Tl4Ga4Se6TeS (Amm2)

This crystal was modelled from In2Ga2Se3Te (Fmm2; itself made from InGaSe2 by substitution) by replacing 50% of the Te by S in an ordered pattern, then replacing In by Tl.

The geometry is from PBE (GPAW, 550 eV cutoff) under symmetry constraints. Single-point runs followed with the hybrid HSE06 (VASP). Values from the machine-learned potential PET-MAD-S 1.6 follow a separate relaxation.

Computing times, on virtual CPUs of a shared server
Method | k-points | One run
PBE (GPAW) | 5×4×4 | 3.1 min on 8 CPUs
r2SCAN (VASP) | 5×4×4 | not given
HSE06 (VASP) | 3×2×2 | not given
PET-MAD-S 1.6 | n/a | under 1 s on 1 CPU
One run is the wall time to compute the 16-atom cell from scratch, at fixed geometry with those k-points, plus any analysis of its bands, orbitals and charges, which differs between methods.

A machine-learned potential finds that this structure, once disturbed, distorts and gains at least 6 meV per atom. Spin-orbit coupling is left out of the properties listed below, though the crystal holds Te and Tl. The formation energy's elemental references include the S8 molecule. In PBE, the valence edge lies off the points of symmetry and was only roughly located, which at times puts the hole mass 10% or more off.

data_Tl4Ga4Se6TeS
_symmetry_space_group_name_H-M 'Amm2'
_symmetry_Int_Tables_number 38
_cell_length_a 6.543
_cell_length_b 11.661
_cell_length_c 11.693
_cell_angle_alpha 90
_cell_angle_beta 90
_cell_angle_gamma 90
loop_
_atom_site_label
_atom_site_fract_x
_atom_site_fract_y
_atom_site_fract_z
Ga1 0.2534 0 0.9999
Ga2 0.2551 0 0.5007
Se1 0.5 0 0.1603
Se2 0 0 0.6576
Se3 0.5 0.3391 0.0031
Se4 0 0.3415 0.4973
Tl1 0.2527 0.2582 0.2508
S1 0.5 0 0.8532
Te1 0 0 0.3238

Band gap (eV): PBE gives 0.56, HSE06 gives 1.14
Formation energy (eV/atom): PBE gives −0.539, PET-MAD-S 1.6 gives −0.669
Volume per atom (Å³): PBE gives 27.88, PET-MAD-S 1.6 gives 26.99
Harmonic-mean electron mass (m_e): PBE gives 0.359
Harmonic-mean hole mass (m_e): PBE gives 0.70

In PBE the gap is nearly direct; the valence edge is mainly Se p and Tl s; the conduction edge is mainly Tl p.

At 0 K, PET-MAD-S 1.6 finds a vibration that is very soft or unstable.